Relaxed structures: Ca4Au4AsP3

In Ca4Au4AsP3, every P atom was replaced by Sb or Bi. Each began in the structure of Ca4Au4AsP3, and the atoms and the lattice relaxed within its symmetry.

Ca4Au4AsP3 (Imm2), relaxed in r2SCAN (our DFT code):
{"group": "Imm2", "cell": {"a": 4.299, "b": 15.881, "c": 7.451}, "sites": [["As", "2a", 0, 0, 0.6647], ["Au", "2a", 0, 0, 0.321], ["Au", "2b", 0, 0.5, 0.3464], ["Au", "4d", 0, 0.2492, 0.6665], ["Ca", "4d", 0, 0.1267, 0.0011], ["Ca", "4d", 0, 0.3745, 0.9982], ["P", "2b", 0, 0.5, 0.6699], ["P", "4d", 0, 0.2497, 0.3332]]}

Ca4Au4AsP3 (Imm2), relaxed in vdW-DF3-opt2 (Quantum ESPRESSO):
{"group": "Imm2", "cell": {"a": 4.315, "b": 15.613, "c": 7.477}, "sites": [["As", "2a", 0, 0, 0.6646], ["Au", "2a", 0, 0, 0.3209], ["Au", "2b", 0, 0.5, 0.3468], ["Au", "4d", 0, 0.2488, 0.6665], ["Ca", "4d", 0, 0.1268, 0.0015], ["Ca", "4d", 0, 0.3745, 0.9977], ["P", "2b", 0, 0.5, 0.6702], ["P", "4d", 0, 0.2497, 0.3331]]}

Ca4Au4AsP3 (Imm2), relaxed in HSE06 (our DFT code):
{"group": "Imm2", "cell": {"a": 4.306, "b": 15.917, "c": 7.456}, "sites": [["As", "2a", 0, 0, 0.3349], ["Au", "2a", 0, 0, 0.6786], ["Au", "2b", 0, 0.5, 0.6543], ["Au", "4d", 0, 0.2491, 0.3334], ["Ca", "4d", 0, 0.1268, 0.9987], ["Ca", "4d", 0, 0.3745, 0.0019], ["P", "2b", 0, 0.5, 0.3301], ["P", "4d", 0, 0.2497, 0.667]]}

Ca4Au4AsP3 (Imm2), relaxed in optB88-vdW (SIESTA):
{"group": "Imm2", "cell": {"a": 4.371, "b": 15.724, "c": 7.579}, "sites": [["As", "2a", 0, 0, 0.3358], ["Au", "2a", 0, 0, 0.6793], ["Au", "2b", 0, 0.5, 0.6529], ["Au", "4d", 0, 0.2493, 0.3336], ["Ca", "4d", 0, 0.1267, 0.9991], ["Ca", "4d", 0, 0.3748, 0.0017], ["P", "2b", 0, 0.5, 0.3296], ["P", "4d", 0, 0.2497, 0.6668]]}

Ca4Au4Sb3As (Imm2), unstable to distortion according to a learned potential, relaxed in PBEsol (our DFT code):
{"group": "Imm2", "cell": {"a": 4.564, "b": 15.904, "c": 7.926}, "sites": [["As", "2a", 0, 0, 0.3312], ["Au", "2a", 0, 0, 0.6524], ["Au", "2b", 0, 0.5, 0.676], ["Au", "4d", 0, 0.2592, 0.3341], ["Ca", "4d", 0, 0.1227, 0.0138], ["Ca", "4d", 0, 0.3772, 0.9893], ["Sb", "2b", 0, 0.5, 0.3328], ["Sb", "4d", 0, 0.2477, 0.6666]]}

Ca4Au4Sb3As (Imm2), unstable to distortion according to a learned potential, relaxed in HSE06 (our DFT code):
{"group": "Imm2", "cell": {"a": 4.598, "b": 16.331, "c": 7.967}, "sites": [["As", "2a", 0, 0, 0.3308], ["Au", "2a", 0, 0, 0.6532], ["Au", "2b", 0, 0.5, 0.6765], ["Au", "4d", 0, 0.2545, 0.3339], ["Ca", "4d", 0, 0.1229, 0.0103], ["Ca", "4d", 0, 0.3775, 0.9919], ["Sb", "2b", 0, 0.5, 0.333], ["Sb", "4d", 0, 0.2486, 0.6671]]}

Ca4Au4Bi3As (Imm2), unstable to distortion according to a learned potential, relaxed in PBEsol (our DFT code):
{"group": "Imm2", "cell": {"a": 4.639, "b": 15.621, "c": 8.188}, "sites": [["As", "2a", 0, 0, 0.6678], ["Au", "2a", 0, 0, 0.3614], ["Au", "2b", 0, 0.5, 0.3174], ["Au", "4d", 0, 0.2996, 0.6683], ["Bi", "2b", 0, 0.5, 0.6666], ["Bi", "4d", 0, 0.2453, 0.3382], ["Ca", "4d", 0, 0.1225, 0.9633], ["Ca", "4d", 0, 0.3755, 0.0236]]}

Ca4Au4Bi3As (Imm2), unstable to distortion according to a learned potential, relaxed in vdW-DF3-opt2 (Quantum ESPRESSO):
{"group": "Imm2", "cell": {"a": 4.667, "b": 15.674, "c": 8.271}, "sites": [["As", "2a", 0, 0, 0.3327], ["Au", "2a", 0, 0, 0.6393], ["Au", "2b", 0, 0.5, 0.6813], ["Au", "4d", 0, 0.3012, 0.3317], ["Bi", "2b", 0, 0.5, 0.334], ["Bi", "4d", 0, 0.246, 0.6613], ["Ca", "4d", 0, 0.1225, 0.0372], ["Ca", "4d", 0, 0.3752, 0.9761]]}

Ca4Au4Bi3As (Imm2), unstable to distortion according to a learned potential, relaxed in HSE06 (our DFT code):
{"group": "Imm2", "cell": {"a": 4.685, "b": 16.122, "c": 8.194}, "sites": [["As", "2a", 0, 0, 0.669], ["Au", "2a", 0, 0, 0.3595], ["Au", "2b", 0, 0.5, 0.3165], ["Au", "4d", 0, 0.2885, 0.6688], ["Bi", "2b", 0, 0.5, 0.6669], ["Bi", "4d", 0, 0.2487, 0.3363], ["Ca", "4d", 0, 0.1218, 0.9698], ["Ca", "4d", 0, 0.3756, 0.0192]]}

Ca4Au4Bi3As (Imm2), unstable to distortion according to a learned potential, relaxed in optB88-vdW (SIESTA):
{"group": "Imm2", "cell": {"a": 4.73, "b": 15.758, "c": 8.384}, "sites": [["As", "2a", 0, 0, 0.6683], ["Au", "2a", 0, 0, 0.361], ["Au", "2b", 0, 0.5, 0.3195], ["Au", "4d", 0, 0.3001, 0.6679], ["Bi", "2b", 0, 0.5, 0.6656], ["Bi", "4d", 0, 0.2468, 0.3382], ["Ca", "4d", 0, 0.1224, 0.9628], ["Ca", "4d", 0, 0.3748, 0.0239]]}
